Relaxed structures: Mn3Co

In Mn3Co, one Mn atom in 24 (next to 8 Mn) was replaced by Fe or Cu. All runs used one cell of 32 atoms, in which the atoms and the lattice relaxed.

Mn3Co (Fm-3m), spin-polarized, relaxed in PBEsol (doubtful):
{"group": "Fm-3m", "cell": {"a": 5.612}, "sites": [["Co", "4b", 0, 0, 0.5], ["Mn", "4a", 0, 0, 0], ["Mn", "8c", 0.25, 0.25, 0.25]]}

Fe substituting for Mn (next to 8 Mn) in Mn3Co (Fm-3m), 1 in 24, spin-polarized, relaxed in PBEsol (doubtful):
{"group": "Fm-3m", "cell": {"a": 11.228}, "sites": [["Co", "8c", 0.25, 0.25, 0.25], ["Co", "24e", 0, 0, 0.2508], ["Fe", "4a", 0, 0, 0], ["Mn", "4b", 0, 0, 0.5], ["Mn", "24d", 0, 0.25, 0.25], ["Mn", "32f", 0.1244, 0.1244, 0.1244], ["Mn", "32f", 0.1252, 0.1252, 0.3748]]}

Cu substituting for Mn (next to 8 Mn) in Mn3Co (Fm-3m), 1 in 24, spin-polarized, relaxed in PBEsol (doubtful):
{"group": "Fm-3m", "cell": {"a": 11.253}, "sites": [["Co", "8c", 0.25, 0.25, 0.25], ["Co", "24e", 0, 0, 0.2507], ["Cu", "4a", 0, 0, 0], ["Mn", "4b", 0, 0, 0.5], ["Mn", "24d", 0, 0.25, 0.25], ["Mn", "32f", 0.1248, 0.1248, 0.3752], ["Mn", "32f", 0.1255, 0.1255, 0.1255]]}
